Relaxed structures: Pd7B3

One point defect at a time was put into Pd7B3: B vacancy; Pd vacancy (site 3 of 3); B interstitial. The perfect cell has 40 atoms. Its lattice was held, and the atoms relaxed.

A neutral B vacancy in Pd7B3 (P63mc), 40-atom cell, relaxed in r2SCAN:
39
Lattice="7.639 0 0 -3.8195 6.6156 0 0 0 9.7497" pbc="T T T"
B -0.048 2.529 1.124
B 1.606 5.393 1.124
Pd 6.2 0.831 1.636
Pd 1.379 0.86 1.582
Pd 3.765 4.991 1.582
Pd -1.391 3.614 2.329
Pd 1.37 3.62 2.307
Pd -0.006 6.014 2.329
Pd 3.814 2.208 2.398
B 2.165 1.211 3.486
B 3.853 4.135 3.486
B 5.478 1.248 3.56
Pd 0.007 1.637 4.071
Pd -2.404 5.798 4.058
Pd 2.405 5.791 4.071
Pd 3.811 0.607 4.743
Pd 2.441 3.001 4.711
Pd 5.199 3.012 4.743
Pd -0.006 4.414 4.875
B 0.011 2.486 5.992
B -1.659 5.368 5.991
B 1.672 5.363 5.992
Pd 1.43 0.817 6.527
Pd 6.221 0.819 6.496
Pd 3.827 4.969 6.527
Pd -1.385 3.603 7.196
Pd 1.397 3.604 7.168
Pd 0.007 6.013 7.196
Pd 3.825 2.202 7.342
B 5.472 1.251 8.421
B 2.154 1.187 8.496
B 3.868 4.156 8.496
Pd -0.003 1.641 8.934
Pd -2.359 5.772 8.945
Pd 2.397 5.798 8.934
Pd 2.436 3.004 9.614
Pd 3.837 0.581 9.651
Pd 5.235 3.002 9.651
Pd 0.026 4.395 9.738

A neutral B vacancy in Pd7B3 (P63mc), 40-atom cell, relaxed in PBEsol:
39
Lattice="7.583 0 0 -3.7915 6.5671 0 0 0 9.6667" pbc="T T T"
B -0.043 2.504 1.116
B 1.602 5.352 1.116
Pd 1.374 0.844 1.546
Pd 3.748 4.955 1.546
Pd 6.157 0.823 1.602
Pd -1.388 3.592 2.329
Pd 1.366 3.59 2.308
Pd -0.013 5.973 2.329
Pd 3.787 2.192 2.379
B 2.151 1.202 3.455
B 5.437 1.239 3.527
B 3.827 4.103 3.455
Pd 0.007 1.628 4.009
Pd 2.385 5.747 4.009
Pd -2.388 5.757 4.009
Pd 3.783 0.6 4.727
Pd 2.42 2.981 4.697
Pd 5.164 2.991 4.727
Pd -0.007 4.382 4.831
B 0.008 2.471 5.936
B -1.65 5.331 5.944
B 1.656 5.325 5.936
Pd 6.174 0.813 6.419
Pd 1.416 0.813 6.45
Pd 3.795 4.934 6.45
Pd 1.385 3.579 7.13
Pd -1.379 3.577 7.158
Pd 0.004 5.973 7.158
Pd 3.793 2.188 7.275
B 2.143 1.18 8.418
B 5.434 1.241 8.351
B 3.841 4.121 8.418
Pd -0.002 1.63 8.837
Pd 2.379 5.754 8.837
Pd -2.339 5.729 8.859
Pd 3.811 0.576 9.588
Pd 2.415 2.984 9.551
Pd 5.198 2.978 9.588
Pd 0.022 4.365 9.663

A neutral Pd vacancy (site 3 of 3) in Pd7B3 (P63mc), 40-atom cell, relaxed in r2SCAN:
39
Lattice="7.639 0 0 -3.8195 6.6156 0 0 0 9.7497" pbc="T T T"
Pd 2.381 3.036 0
Pd 0.035 4.39 0.035
B 0.027 2.464 1.068
B -1.595 5.331 1.121
B 1.699 5.36 1.068
Pd 1.407 0.847 1.639
Pd 6.235 0.811 1.607
Pd 3.79 4.974 1.639
Pd -1.253 3.552 2.316
Pd 0.117 5.925 2.316
Pd 3.772 2.233 2.44
B 5.442 1.269 3.504
B 2.133 1.259 3.557
B 3.796 4.139 3.557
Pd -2.392 5.792 4.036
Pd -0.006 1.634 4.055
Pd 2.401 5.804 4.055
Pd 3.802 0.617 4.727
Pd 2.375 3.039 4.669
Pd 5.186 3.014 4.727
Pd -0.018 4.421 4.883
B -0.001 2.5 5.974
B -1.668 5.373 5.99
B 1.654 5.366 5.974
Pd 1.426 0.819 6.499
Pd 6.217 0.821 6.501
Pd 3.823 4.971 6.499
Pd -1.389 3.605 7.186
Pd 1.4 3.602 7.187
Pd 0.003 6.016 7.186
Pd 3.814 2.209 7.35
B 5.46 1.258 8.431
B 2.148 1.278 8.451
B 3.787 4.116 8.451
Pd 0.001 1.632 8.915
Pd 2.407 5.799 8.915
Pd -2.396 5.794 8.968
Pd 3.795 0.613 9.649
Pd 5.186 3.023 9.649

A neutral Pd vacancy (site 3 of 3) in Pd7B3 (P63mc), 40-atom cell, relaxed in PBEsol:
39
Lattice="7.583 0 0 -3.7915 6.5671 0 0 0 9.6667" pbc="T T T"
Pd 0.007 4.374 0.02
Pd 2.338 3.028 0.052
B 0.056 2.463 1.067
B -1.601 5.302 1.113
B 1.687 5.287 1.067
Pd 1.401 0.829 1.614
Pd 6.19 0.804 1.562
Pd 3.774 4.94 1.614
Pd -1.252 3.525 2.309
Pd 0.113 5.889 2.309
Pd 3.745 2.216 2.427
B 2.127 1.241 3.533
B 5.414 1.252 3.466
B 3.78 4.104 3.533
Pd 0 1.619 3.995
Pd -2.363 5.742 3.983
Pd 2.39 5.758 3.995
Pd 3.788 0.603 4.71
Pd 2.363 3.014 4.656
Pd 5.163 2.985 4.71
Pd -0.011 4.384 4.837
B 0.001 2.481 5.919
B -1.651 5.331 5.942
B 1.643 5.326 5.919
Pd 1.416 0.814 6.418
Pd 6.174 0.813 6.428
Pd 3.795 4.933 6.418
Pd -1.379 3.576 7.148
Pd 0.005 5.973 7.148
Pd 1.397 3.572 7.154
Pd 3.787 2.191 7.28
B 5.419 1.249 8.364
B 2.124 1.284 8.372
B 3.742 4.086 8.372
Pd -0.004 1.626 8.827
Pd 2.381 5.758 8.827
Pd -2.389 5.758 8.859
Pd 3.751 0.618 9.584
Pd 5.132 3.01 9.584

A neutral B interstitial in Pd7B3 (P63mc), 40-atom cell, relaxed in r2SCAN:
{"group": "P3m1", "cell": {"a": 7.639, "c": 9.75}, "sites": [["B", "1b", "1/3", "2/3", 0.0413], ["B", "3d", 0.1403, 0.2805, 0.8578], ["B", "3d", 0.1445, 0.2891, 0.3727], ["B", "3d", 0.5226, 0.0452, 0.6135], ["B", "3d", 0.5265, 0.053, 0.1167], ["Pd", "1a", 0, 0, 0.256], ["Pd", "1a", 0, 0, 0.7453], ["Pd", "1c", "2/3", "1/3", 0.0007], ["Pd", "1c", "2/3", "1/3", 0.4998], ["Pd", "3d", 0.0816, 0.5408, 0.9134], ["Pd", "3d", 0.0867, 0.5433, 0.4166], ["Pd", "3d", 0.2042, 0.4085, 0.1656], ["Pd", "3d", 0.2107, 0.4214, 0.6649], ["Pd", "3d", 0.2403, 0.1202, 0.9857], ["Pd", "3d", 0.243, 0.1215, 0.4895], ["Pd", "3d", 0.4247, 0.2123, 0.2388], ["Pd", "3d", 0.425, 0.2125, 0.7367]]}

A neutral B interstitial in Pd7B3 (P63mc), 40-atom cell, relaxed in PBEsol:
{"group": "P3m1", "cell": {"a": 7.583, "c": 9.667}, "sites": [["B", "1a", 0, 0, 0.0395], ["B", "3d", 0.1893, 0.3786, 0.6133], ["B", "3d", 0.1924, 0.3849, 0.1165], ["B", "3d", 0.3775, 0.1887, 0.3727], ["B", "3d", 0.3855, 0.1927, 0.8581], ["Pd", "1b", "1/3", "2/3", 0.0005], ["Pd", "1b", "1/3", "2/3", 0.4997], ["Pd", "1c", "2/3", "1/3", 0.2559], ["Pd", "1c", "2/3", "1/3", 0.7456], ["Pd", "3d", 0.091, 0.5455, 0.7387], ["Pd", "3d", 0.0911, 0.5456, 0.241], ["Pd", "3d", 0.1234, 0.2469, 0.4146], ["Pd", "3d", 0.1262, 0.2524, 0.9107], ["Pd", "3d", 0.2454, 0.1227, 0.6626], ["Pd", "3d", 0.2587, 0.1294, 0.1647], ["Pd", "3d", 0.545, 0.09, 0.4915], ["Pd", "3d", 0.5462, 0.0924, 0.9882]]}
